Relaxed structures: WNbS3Te

One point defect at a time was put into WNbS3Te: S vacancy (site 2 of 3); Te vacancy; W vacancy. The perfect cell has 24 atoms. Its lattice was held, and the atoms relaxed.

A neutral S vacancy (site 2 of 3) in WNbS3Te (P3m1), 24-atom cell, relaxed in PBE+D3(BJ):
{"group": "P3m1", "cell": {"a": 6.46, "c": 12.771}, "sites": [["Nb", "1a", 0, 0, 0.7764], ["Nb", "3d", 0.0001, 0.5, 0.7763], ["S", "1a", 0, 0, 0.3612], ["S", "1b", "1/3", "2/3", 0.8981], ["S", "3d", 0.0026, 0.5013, 0.1201], ["S", "3d", 0.3339, 0.1669, 0.8979], ["S", "3d", 0.503, 0.0061, 0.3611], ["Te", "1b", "1/3", "2/3", 0.6036], ["Te", "3d", 0.3333, 0.1666, 0.6041], ["W", "1b", "1/3", "2/3", 0.2412], ["W", "3d", 0.3269, 0.1634, 0.2403]]}

A neutral Te vacancy in WNbS3Te (P3m1), 24-atom cell, relaxed in PBE+D3(BJ):
{"group": "P3", "cell": {"a": 6.46, "c": 12.771}, "sites": [["Nb", "1c", "2/3", "1/3", 0.7734], ["Nb", "3d", 0.152, 0.3268, 0.7768], ["S", "1a", 0, 0, 0.8988], ["S", "1c", "2/3", "1/3", 0.1175], ["S", "1c", "2/3", "1/3", 0.36], ["S", "3d", 0.0004, 0.5107, 0.8962], ["S", "3d", 0.1644, 0.3326, 0.3598], ["S", "3d", 0.1659, 0.3336, 0.1175], ["Te", "3d", 0.422, 0.4184, 0.6042], ["W", "1a", 0, 0, 0.2384], ["W", "3d", 0.4991, 0.499, 0.2388]]}

A neutral W vacancy in WNbS3Te (P3m1), 24-atom cell, relaxed in PBE+D3(BJ):
{"group": "P3m1", "cell": {"a": 6.46, "c": 12.771}, "sites": [["Nb", "1c", "2/3", "1/3", 0.7738], ["Nb", "3d", 0.167, 0.3341, 0.7733], ["S", "1a", 0, 0, 0.8946], ["S", "1c", "2/3", "1/3", 0.1258], ["S", "1c", "2/3", "1/3", 0.3602], ["S", "3d", 0.1693, 0.3386, 0.1242], ["S", "3d", 0.17, 0.3401, 0.3661], ["S", "3d", 0.5003, 0.0007, 0.8954], ["Te", "1a", 0, 0, 0.6033], ["Te", "3d", 0.5004, 0.0007, 0.598], ["W", "3d", 0.0148, 0.5074, 0.2433]]}
